Relaxed structures: LaCo

Biaxial strain was applied to LaCo in the (0001) plane. Positive strain is tensile. The atoms and the rest of the lattice relaxed, so that the only stress is the imposed one.

LaCo (P63/mmc), spin-polarized, relaxed in PBEsol (VASP):
{"group": "P6_3/mmc", "cell": {"a": 4.663, "c": 4.564}, "sites": [["Co", "2a", 0, 0, 0], ["La", "2c", "1/3", "2/3", 0.25]]}

LaCo (P63/mmc), spin-polarized, relaxed in LDA (Quantum ESPRESSO) (doubtful):
{"group": "P6_3/mmc", "cell": {"a": 4.583, "c": 4.543}, "sites": [["Co", "2a", 0, 0, 0], ["La", "2c", "1/3", "2/3", 0.25]]}

LaCo (P63/mmc), -1% biaxial strain in the (0001) plane, spin-polarized, relaxed in PBEsol (VASP):
{"group": "P6_3/mmc", "cell": {"a": 4.616, "c": 4.6}, "sites": [["Co", "2a", 0, 0, 0], ["La", "2c", "1/3", "2/3", 0.25]]}

LaCo (P63/mmc), -1% biaxial strain in the (0001) plane, spin-polarized, relaxed in LDA (Quantum ESPRESSO) (doubtful):
{"group": "P6_3/mmc", "cell": {"a": 4.556, "c": 4.57}, "sites": [["Co", "2a", 0, 0, 0], ["La", "2c", "1/3", "2/3", 0.25]]}

LaCo (P63/mmc), -0.5% biaxial strain in the (0001) plane, spin-polarized, relaxed in PBEsol (VASP):
{"group": "P6_3/mmc", "cell": {"a": 4.64, "c": 4.581}, "sites": [["Co", "2a", 0, 0, 0], ["La", "2c", "1/3", "2/3", 0.25]]}

LaCo (P63/mmc), -0.5% biaxial strain in the (0001) plane, spin-polarized, relaxed in LDA (Quantum ESPRESSO):
{"group": "P6_3/mmc", "cell": {"a": 4.579, "c": 4.548}, "sites": [["Co", "2a", 0, 0, 0], ["La", "2c", "1/3", "2/3", 0.25]]}

LaCo (P63/mmc), +0.5% biaxial strain in the (0001) plane, spin-polarized, relaxed in PBEsol (VASP):
{"group": "P6_3/mmc", "cell": {"a": 4.686, "c": 4.549}, "sites": [["Co", "2a", 0, 0, 0], ["La", "2c", "1/3", "2/3", 0.25]]}

LaCo (P63/mmc), +0.5% biaxial strain in the (0001) plane, spin-polarized, relaxed in LDA (Quantum ESPRESSO):
{"group": "P6_3/mmc", "cell": {"a": 4.625, "c": 4.509}, "sites": [["Co", "2a", 0, 0, 0], ["La", "2c", "1/3", "2/3", 0.25]]}

LaCo (P63/mmc), +1% biaxial strain in the (0001) plane, spin-polarized, relaxed in PBEsol (VASP):
{"group": "P6_3/mmc", "cell": {"a": 4.709, "c": 4.534}, "sites": [["Co", "2a", 0, 0, 0], ["La", "2c", "1/3", "2/3", 0.25]]}

LaCo (P63/mmc), +1% biaxial strain in the (0001) plane, spin-polarized, relaxed in LDA (Quantum ESPRESSO):
{"group": "P6_3/mmc", "cell": {"a": 4.648, "c": 4.492}, "sites": [["Co", "2a", 0, 0, 0], ["La", "2c", "1/3", "2/3", 0.25]]}

LaCo (P63/mmc), +1% biaxial strain in the (0001) plane, other dimensions held, spin-polarized, relaxed in PBEsol (VASP):
{"group": "P6_3/mmc", "cell": {"a": 4.709, "c": 4.564}, "sites": [["Co", "2a", 0, 0, 0], ["La", "2c", "1/3", "2/3", 0.25]]}

LaCo (P63/mmc), +1% biaxial strain in the (0001) plane, other dimensions held, spin-polarized, relaxed in LDA (Quantum ESPRESSO):
{"group": "P6_3/mmc", "cell": {"a": 4.648, "c": 4.527}, "sites": [["Co", "2a", 0, 0, 0], ["La", "2c", "1/3", "2/3", 0.25]]}
